TlLaCu2Cl6 (R-3)

TlLaCu2Cl6 was derived from KLaIn2Cl6 (R3) by replacing K by Tl, then replacing In by Cu.

The geometry is from PBEsol (GPAW, 550 eV cutoff) under symmetry constraints. Single-point runs followed with the hybrid HSE06 (VASP). Values from the machine-learned potential PET-MAD-S 1.6 follow a separate relaxation.

Computing times, on virtual CPUs of a shared Intel Xeon server
Method | k-points | One run
PBEsol (GPAW) | 4×4×4 | 5.7 min on 2 CPUs
r2SCAN (GPAW) | 4×4×4 | 11 min on 8 CPUs
HSE06 (VASP) | 2×2×2 | not given
DD-RSH-CAM (VASP) | 2×2×2 | not given
HSE06+BSE (VASP) | 4×4×4 | not given
PET-MAD-S 1.6 | n/a | under 1 s on 1 CPU
One run is the wall time to compute the 10-atom cell from scratch, at fixed geometry with those k-points, plus any analysis of its bands, orbitals and charges, which differs between methods. One run of DD-RSH-CAM (VASP) leaves out the run for its permittivity. The time of a method with +BSE in its name includes its semilocal bands and screening, but not the run whose gap it borrows.

An atom moved by 1.2 Å as the cell relaxed, so its bonds may not be those that it was built with. The cell's proportions changed by 31% as it relaxed. Spin-orbit coupling is left out of the properties listed below, though the crystal holds Tl. Optical values are for the mean permittivity over polarisations, from direct transitions, broadened by 0.1 eV or more, and lack excitons, local fields and phonons. They have a k-mesh of their own (6×6×6), which can leave them a few per cent off. For HSE06 they come from the transitions of PBEsol, all moved by the difference between the direct gaps, which can jump by a few tenths of an eV where that gap changes its k-point or its bands. The onset of absorption is not the band gap. In tests on known crystals, it was typically 23% too low in PBEsol and 8% too low in r2SCAN, but 9% too high with the hybrid HSE06. In tests on transparent crystals, the index at 589 nm was typically 11% too high in PBEsol and 6% too high in r2SCAN, and 3 or 4% off with the hybrid HSE06. A review of the runs doubts the onset of strong absorption (10 per μm) from HSE06 (VASP) and DD-RSH-CAM (VASP), as the result may have an error that comes from the set-up or the analysis.

Property | PBEsol | HSE06 | PET-MAD-S 1.6
Band gap (eV) | 2.66 | 4.40 | n/a
Formation energy (eV/atom) | −1.305 | n/a | −1.528
Volume per atom (Å³) | 29.70 | n/a | 30.67
Onset of strong absorption (10 per μm), in eV | 2.89 | 4.90 | n/a
Reflectance at 589 nm (%) | 13.3 | 8.8 | n/a
Refractive index at 589 nm | 2.15 | 1.84 | n/a

In PBEsol the gap is nearly direct; the valence edge is mainly Cu d; the conduction edge is mainly La f. The hybrid DD-RSH-CAM in the program VASP disagrees on the onset of strong absorption (10 per μm), giving 6.93 eV.

At 0 K, PET-MAD-S 1.6 finds a vibration that is very soft or unstable.

data_TlLaCu2Cl6
_symmetry_space_group_name_H-M 'R-3'
_symmetry_Int_Tables_number 148
_cell_length_a 6.818
_cell_length_b 6.818
_cell_length_c 22.132
_cell_angle_alpha 90
_cell_angle_beta 90
_cell_angle_gamma 120
loop_
_atom_site_label
_atom_site_fract_x
_atom_site_fract_y
_atom_site_fract_z
Cl1 0.3373 0.0158 0.074
Tl1 0 0 0.5
Cu1 0 0 0.265
La1 0 0 0